Crystal record: Ag4Li2InGa (P4/mmm)

Ag4Li2InGa was modelled from Ag2ZnIn (I4/mmm) by replacing 50% of the In by Ga in an ordered pattern, then replacing Zn by Li.

The geometry is from r2SCAN (our DFT code, 500 eV cutoff) under symmetry constraints. Values from the hybrid HSE06 (our DFT code) and PBEsol (our DFT code) follow a separate relaxation.

Computing times, on virtual CPUs of a shared AMD EPYC server
Method | k-points | One run
r2SCAN (our DFT code) | 9×9×7 | 89 s on 1 CPU
PBEsol (our DFT code) | 9×9×7 | 42 s on 1 CPU
r2SCAN+SOC (our DFT code) | 9×9×7 | 1.8 min on 2 CPUs
HSE06 (our DFT code) | 7×7×6 | 52 s on 6 CPUs
One run is the wall time to compute the 8-atom cell from scratch, at fixed geometry with those k-points, plus any analysis of its bands, orbitals and charges, which differs between methods.

The cell's proportions changed by 40% as it relaxed. HSE06 tends to make a metal's bands too wide and its moments too large, so a GGA is often nearer to measurement. The density of states is a broadened average over interpolated bands, and can be 20% or more from the value at the Fermi level itself.

{"space_group": "P4/mmm (No. 123)", "abc_angstrom": [4.46, 4.46, 6.719], "angles": [90, 90, 90], "sites": [["Li", "1a", 0, 0, 0], ["Li", "1d", 0.5, 0.5, 0.5], ["Ag", "4i", 0, 0.5, 0.2314], ["Ga", "1c", 0.5, 0.5, 0], ["In", "1b", 0, 0, 0.5]]}

Property | Method and value
Formation energy (eV/atom) | r2SCAN gives −0.207, HSE06 gives −0.229, PBEsol gives −0.240
Volume per atom (Å³) | r2SCAN gives 16.71, HSE06 gives 17.01, PBEsol gives 16.23
Bulk modulus (GPa) | HSE06 gives 67, PBEsol gives 79
Density of states at E_F (states/eV per atom) | r2SCAN gives 0.27, HSE06 gives 0.25, PBEsol gives 0.28
Shear modulus (GPa) | PBEsol gives 28
Debye temperature from elasticity (K) | PBEsol gives 248

It has no band gap in r2SCAN. It has none in HSE06 either. Local-orbital vdW-DF-cx in the program SIESTA has no result, as it relaxes the parent to another structure.

At 0 K, r2SCAN finds no imaginary vibration at the zone centre.